Relaxed structures: LaTeO

Biaxial strain was applied to LaTeO in the (001) plane. Positive strain is tensile. The atoms and the rest of the lattice relaxed, so that the only stress is the imposed one.

LaTeO (Cmce), +0.5% biaxial strain in the (001) plane, relaxed in r2SCAN (VASP):
{"group": "Cmce", "cell": {"a": 14.185, "b": 6.39, "c": 6.325}, "sites": [["La", "8d", 0.1761, 0, 0.5], ["O", "8e", 0.25, 0.2392, 0.25], ["Te", "8f", 0, 0.1541, 0.8433]]}

LaTeO (Cmce), +0.5% biaxial strain in the (001) plane, relaxed in PBEsol (VASP):
{"group": "Cmce", "cell": {"a": 14.089, "b": 6.293, "c": 6.231}, "sites": [["La", "8d", 0.1755, 0, 0.5], ["O", "8e", 0.25, 0.242, 0.25], ["Te", "8f", 0, 0.1583, 0.8393]]}

LaTeO (Cmce), +1% biaxial strain in the (001) plane, relaxed in r2SCAN (VASP):
{"group": "Cmce", "cell": {"a": 14.256, "b": 6.421, "c": 6.301}, "sites": [["La", "8d", 0.1761, 0, 0.5], ["O", "8e", 0.25, 0.239, 0.25], ["Te", "8f", 0, 0.1533, 0.8422]]}

LaTeO (Cmce), +1% biaxial strain in the (001) plane, relaxed in PBEsol (VASP):
{"group": "Cmce", "cell": {"a": 14.159, "b": 6.324, "c": 6.208}, "sites": [["La", "8d", 0.1755, 0, 0.5], ["O", "8e", 0.25, 0.2419, 0.25], ["Te", "8f", 0, 0.1576, 0.8386]]}

LaTeO (Cmce), +1.5% biaxial strain in the (001) plane, relaxed in r2SCAN (VASP):
{"group": "Cmce", "cell": {"a": 14.326, "b": 6.453, "c": 6.278}, "sites": [["La", "8d", 0.1762, 0, 0.5], ["O", "8e", 0.25, 0.2387, 0.25], ["Te", "8f", 0, 0.1525, 0.8411]]}

LaTeO (Cmce), +1.5% biaxial strain in the (001) plane, relaxed in PBEsol (VASP):
{"group": "Cmce", "cell": {"a": 14.229, "b": 6.355, "c": 6.184}, "sites": [["La", "8d", 0.1756, 0, 0.5], ["O", "8e", 0.25, 0.2418, 0.25], ["Te", "8f", 0, 0.1568, 0.8375]]}

LaTeO (Cmce), +1.5% biaxial strain in the (001) plane, other dimensions held, relaxed in r2SCAN (VASP):
{"group": "Cmce", "cell": {"a": 14.326, "b": 6.453, "c": 6.349}, "sites": [["La", "8d", 0.1766, 0, 0.5], ["O", "8e", 0.25, 0.2379, 0.25], ["Te", "8f", 0, 0.1527, 0.8431]]}

LaTeO (Cmce), +1.5% biaxial strain in the (001) plane, other dimensions held, relaxed in PBEsol (VASP):
{"group": "Cmce", "cell": {"a": 14.229, "b": 6.355, "c": 6.257}, "sites": [["La", "8d", 0.1761, 0, 0.5], ["O", "8e", 0.25, 0.2412, 0.25], ["Te", "8f", 0, 0.1572, 0.8393]]}
